Relaxed structures: KPd2O3

One point defect at a time was put into KPd2O3: O vacancy; K vacancy; Pd vacancy (6-fold site). The perfect cell has 24 atoms. Its lattice was held, and the atoms relaxed.

KPd2O3 (R-3m), relaxed in PBEsol (Quantum ESPRESSO):
{"group": "R-3m", "cell": {"a": 6.128, "c": 18.192}, "sites": [["K", "6c", 0, 0, 0.1708], ["O", "18h", 0.0011, 0.5006, 0.3882], ["Pd", "3a", 0, 0, 0], ["Pd", "9e", 0, 0.5, 0]]}

A neutral O vacancy in KPd2O3 (R-3m), 24-atom cell, relaxed in PBEsol (Quantum ESPRESSO):
23
Lattice="-3.0638 5.3067 0 3.0638 5.3067 0 0 -3.5378 -12.1282" pbc="T T T"
Pd -1.415 -0.817 -12.11
Pd -2.938 1.841 -12.109
O 1.578 2.729 -11.136
O 0.088 5.309 -11.136
K -0.009 3.532 -9.194
K -0.096 7.02 -9.031
O -1.591 2.619 -7.078
O 1.48 2.618 -7.071
O -0.056 5.28 -7.071
Pd 1.476 0.852 -6.069
Pd -0.056 3.506 -6.07
Pd 3.01 3.507 -6.074
Pd 1.478 6.16 -6.074
O -0.056 1.73 -5.072
O -1.594 4.393 -5.072
O 1.486 4.396 -5.074
K -0.044 -0.025 -3.071
K 0.001 3.539 -2.944
O 0.124 1.8 -0.973
O -1.443 4.514 -0.973
O 1.502 4.405 -0.944
Pd -0.002 5.462 -0.031
Pd -1.398 7.881 -0.031

A neutral K vacancy in KPd2O3 (R-3m), 24-atom cell, spin-polarized, relaxed in PBEsol (Quantum ESPRESSO):
{"group": "R3m", "cell": {"a": 6.128, "c": 36.385}, "sites": [["K", "3a", 0, 0, 0.0847], ["K", "3a", 0, 0, 0.585], ["K", "3a", 0, 0, 0.9147], ["O", "9b", 0.0015, 0.5007, 0.1948], ["O", "9b", 0.0021, 0.5011, 0.3052], ["O", "9b", 0.0055, 0.5027, 0.8075], ["O", "9b", 0.1672, 0.3345, 0.026], ["Pd", "3a", 0, 0, 0.4998], ["Pd", "3a", 0, 0, 0.9991], ["Pd", "9b", 0.0014, 0.5007, 0.9993], ["Pd", "9b", 0.1677, 0.3354, 0.8346]]}

A neutral Pd vacancy (6-fold site) in KPd2O3 (R-3m), 24-atom cell, spin-polarized, relaxed in PBEsol (Quantum ESPRESSO):
{"group": "R-3m", "cell": {"a": 6.128, "c": 36.385}, "sites": [["K", "6c", 0, 0, 0.0728], ["K", "6c", 0, 0, 0.4151], ["O", "18h", 0.003, 0.5015, 0.8061], ["O", "18h", 0.0343, 0.5172, 0.3064], ["Pd", "3b", 0, 0, 0.5], ["Pd", "9d", 0, 0.5, 0.5], ["Pd", "9e", 0, 0.5, 0]]}
